NaGaSTe (Cc)

NaGaSTe was derived from AgAlSTe (Cc) by replacing Al by Ga, then replacing Ag by Na.

Method
Our DFT code relaxed the cell in PBEsol, with our DFT code's soft PAW datasets, plane waves to 420 eV, Gaussian smearing of 0.02 eV. A copy was also relaxed with the hybrid HSE06 (our DFT code) and the machine-learned potential MACE-MPA-0+D3(BJ).

Computing times, on virtual CPUs of a shared AMD EPYC server
Method | k-points | One run
PBEsol (our DFT code) | 5×5×5 | 48 s on 1 CPU
r2SCAN (our DFT code) | 5×5×5 | 44 s on 1 CPU
RS-DDH (VASP) | 3×3×3 | not given
HSE06 (our DFT code) | 3×3×3 | 81 s on 1 CPU
MACE-MPA-0+D3(BJ) | n/a | under 1 s on 1 CPU
One run is the wall time to compute the 8-atom cell from scratch, at fixed geometry with those k-points, plus any analysis of its bands, orbitals and charges, which differs between methods. One run of RS-DDH (VASP) leaves out the run for its permittivity. Semilocal runs correct the energies, forces and stresses of HSE06 (our DFT code) for a coarse k-mesh, and a single run's time leaves them out.

The cell's proportions changed by 38% as it relaxed. Spin-orbit coupling is left out of the properties listed below, though the crystal holds Te. The formation energy's elemental references include the S8 molecule. The HSE06 k-mesh is coarse, which can put its gap about 0.05 eV off.

Properties
Property | Method and value
Band gap (eV) | PBEsol gives 1.98, HSE06 gives 2.93
Formation energy (eV/atom) | PBEsol gives −0.752, HSE06 gives −0.891, MACE-MPA-0+D3(BJ) gives −0.796
Volume per atom (Å³) | PBEsol gives 27.19, HSE06 gives 28.03, MACE-MPA-0+D3(BJ) gives 26.30
Mean static permittivity | PBEsol gives 10.5
Bulk modulus (GPa) | PBEsol gives 28, HSE06 gives 29, MACE-MPA-0+D3(BJ) gives 29

In PBEsol the gap is direct; the valence edge is mainly Te p and S p. BLYP in the program VASP has no result, as it relaxes the crystal to another structure. OFR2 in the program VASP has no result, as its relaxation didn't settle in 14 steps.

Stability
At 0 K, PBEsol finds no imaginary vibration at the zone centre.

Structure
The crystal is monoclinic, Cc (No. 9), with a = 9.340 Å, b = 9.799 Å, c = 6.348 Å, β = 131.5°. Its sites are Ga 4a (0.466, 0.110, 0.007); S 4a (0.378, 0.089, 0.266); Na 4a (0.495, 0.355, 0.467); Te 4a (0.326, 0.651, 0.267).